Crystal record: GaAlBP3 (Cm)

This crystal was modelled from GaAlBN3 (Cm; itself made from BN by substitution) by replacing N by P.

Method
rev-vdW-DF2: plane-wave DFT (VASP), gave the structure

Computing times, on virtual CPUs of a shared server
Method | k-points | One run
rev-vdW-DF2 (VASP) | 9×9×9 | 3.2 min on 12 CPUs
One run is the wall time to compute the 12-atom cell from scratch, at fixed geometry with those k-points, plus any analysis of its bands, orbitals and charges, which differs between methods.

An atom moved by 0.9 Å as the cell relaxed, so its bonds may not be those that it was built with. The cell's proportions changed by 31% as it relaxed. The density of states is a broadened average over interpolated bands, and can be 20% or more from the value at the Fermi level itself. The formation energy's elemental references include orthorhombic P.

Structure
data_GaAlBP3
_symmetry_space_group_name_H-M 'Cm'
_symmetry_Int_Tables_number 8
_cell_length_a 15.439
_cell_length_b 3.41
_cell_length_c 8.031
_cell_angle_alpha 90
_cell_angle_beta 106.13
_cell_angle_gamma 90
loop_
_atom_site_label
_atom_site_fract_x
_atom_site_fract_y
_atom_site_fract_z
B1 0.2209 0 0.7
B2 0.4561 0 0.6338
P1 0.5243 0 0.8751
P2 0.1333 0 0.4578
P3 0.8849 0 0.574
P4 0.4003 0 0.1845
P5 0.1921 0 0.2325
P6 0.7933 0 0.7446
Al1 0.5247 0 0.4371
Al2 0.8047 0 0.2791
Ga1 0.1361 0 0.8871
Ga2 0.9293 0 0.9944

Properties
Property | rev-vdW-DF2
Formation energy (eV/atom) | −0.131
Volume per atom (Å³) | 16.93
Density of states within 0.4 eV of E_F (states/eV per atom) | 0.19

It has no band gap in rev-vdW-DF2.